V5Ru4Pt (P4/mmm)

V5Ru4Pt was built from V5Ru4Co (P4/mmm) by replacing Co by Pt.

Method
r2SCAN: meta-GGA DFT (VASP), gave the structure
PBEsol: plane-wave DFT (VASP), relaxed for itself
PET-OMat-S: machine-learned potential, relaxed for itself

Computing times, on virtual CPUs of a shared Intel Xeon server
Method | k-points | One run
r2SCAN (VASP) | 11×11×2 | not given
PBEsol (VASP) | 11×11×2 | not given
LAK (VASP) | 11×11×2 | not given
PET-OMat-S | n/a | under 1 s on 1 CPU
PBEsol+DMFT (w2dynamics) | 12×12×2 | 13 min on 16 CPUs
One run is the wall time to compute the 10-atom cell from scratch, at fixed geometry with those k-points, plus any analysis of its bands, orbitals and charges, which differs between methods. DMFT's k-points and times are for primitive cells, which can have fewer atoms, and one run covers its bands and all the iterations of its loop.

A machine-learned potential finds that this structure, once disturbed, distorts and gains at least 61 meV per atom. r2SCAN tends to overstate a metal's moments. Optical values are for the mean permittivity over polarisations, from direct transitions, broadened by 0.1 eV or more, and lack excitons, local fields and phonons. They have a k-mesh of their own (16×16×4), which can leave them a few per cent off. Free electrons have Gaussian fillings of 0.2 eV here, and an assumed damping of 0.1 eV. In tests on known metals, the reflectance of orange or red light was typically 5 points off, but up to 30 in coloured ones such as copper and gold. In tests on known crystals, the index and extinction at 193 nm were typically 0.1 off, and at times 0.6. The spins were started parallel, and another order may lie lower.

Structure
The crystal is tetragonal (P4/mmm). Its primitive cell in extended XYZ format, in Å:
10
Lattice="3.0468 0 0 0 3.0468 0 0 0 14.8834" pbc="T T T"
V 0 0 0
V 0 0 2.932
V 0 0 11.951
V 0 0 5.858
V 0 0 9.025
Pt 1.523 1.523 7.442
Ru 1.523 1.523 1.504
Ru 1.523 1.523 13.38
Ru 1.523 1.523 4.433
Ru 1.523 1.523 10.45

Properties
Property | Method and value
Formation energy (eV/atom) | r2SCAN gives −0.317, PBEsol gives −0.206, PET-OMat-S gives −0.212
Spin moment per atom (μB) | r2SCAN gives 0.60, PBEsol gives 0.14
Volume per atom (Å³) | r2SCAN gives 13.82, PBEsol gives 13.36, PET-OMat-S gives 13.87
Reflectance at 589 nm (%) | r2SCAN gives 56.8, PBEsol gives 64.7
Refractive index at 589 nm | r2SCAN gives 3.66, PBEsol gives 4.78
Extinction coefficient at 193 nm | r2SCAN gives 2.71, PBEsol gives 2.65

It has no band gap in r2SCAN, and the states at the Fermi level are mainly V d and Ru d. Dynamical mean-field theory (PBEsol+DMFT in w2dynamics; U = 4.7 eV and J = 0.62 eV on Ru d; U = 4.9 eV and J = 0.64 eV on V d) describes the paramagnet at 600 K. Such results depend on U and J. The paramagnet is a Fermi liquid. It has a mass enhancement of 1.5 and unscreened d moments of up to 0.8 μB.

Stability
At 0 K, PET-OMat-S finds it unstable against strain.